SrNi2Al (R-3m)

This crystal was modelled from SrNi2Ga (R-3m) by replacing Ga by Al.

Structure relaxed by r2SCAN in our DFT code. Relaxed separately: the hybrid HSE06 (our DFT code).

Computing times, on virtual CPUs of a shared AMD EPYC server
Method | k-points | One run
r2SCAN (our DFT code) | 10×10×10 | 37 s on 1 CPU
r2SCAN+rVV10 (our DFT code) | 10×10×10 | 23 s on 1 CPU
SCAN+rVV10 (VASP) | 10×10×10 | not given
HSE06 (our DFT code) | 8×8×8 | 49 s on 4 CPUs
HSE12 (our DFT code) | 8×8×8 | 45 s on 4 CPUs
PBEsol+DMFT (w2dynamics) | 12×12×12 | not given
One run is the wall time to compute the 4-atom cell from scratch, at fixed geometry with those k-points, plus any analysis of its bands, orbitals and charges, which differs between methods. DMFT's k-points and times are for primitive cells, which can have fewer atoms, and one run covers its bands and all the iterations of its loop.

The properties listed below are for a state with no moment on Ni. The plasma energy is the unscreened one, from the bands' slopes on the Fermi surface, which was sampled on a fine grid of its own, and not on the k-mesh. It is not the plasmon's energy, which is shifted by transitions between bands. Among metals that have been measured, Drude fits to optical data mostly come within 10% of such values for simple and noble metals. They are up to about 40% lower for transition metals and their compounds, and lower still for strongly correlated ones. The mean over directions is a root mean square, and can be far from the value in any one direction: here the values in the basal plane and along c differ by a factor of up to 2.8. The resistivity is only the part that phonons cause in a perfect, ordered crystal, by the Boltzmann equation with harmonic phonons and no thermal expansion. In tests, half of 74 compounds measured 1.1 to 2 times r2SCAN's value, or 1.2 to 2.1 times PBEsol's, in part from their defects. A quarter measured more, carbides often several times as much, and a few about a third less than was computed. The mean over directions is the inverse of the mean conductivity, and is near a polycrystal's value. HSE06 tends to make a metal's bands too wide and its moments too large, so a GGA is often nearer to measurement.

Formation energy (eV/atom): r2SCAN gives −0.327, HSE06 gives −0.333
Volume per atom (Å³): r2SCAN gives 19.71, HSE06 gives 19.62
Resistivity from phonons at 300 K (mean over directions), in μΩ cm: r2SCAN gives 13.6
Drude plasma energy (mean over directions), in eV: r2SCAN gives 4.76

It has no band gap in r2SCAN. It has none in HSE06 or HSE12 either. Dynamical mean-field theory (PBEsol+DMFT in w2dynamics; U = 8.5 eV and J = 0.93 eV on Ni d) describes the paramagnet at 600 K. Such results depend on U and J. The paramagnet is a Fermi liquid. It has a mass enhancement of 1.2 and no large unscreened d moment.

At 0 K, r2SCAN finds no imaginary vibration in a supercell of 256 atoms.

{"space_group": "R-3m (No. 166, hexagonal axes)", "abc_angstrom": [4.152, 4.152, 15.84], "angles": [90, 90, 120], "sites": [["Ni", "6c", 0, 0, 0.1856], ["Al", "3b", 0, 0, 0.5], ["Sr", "3a", 0, 0, 0]]}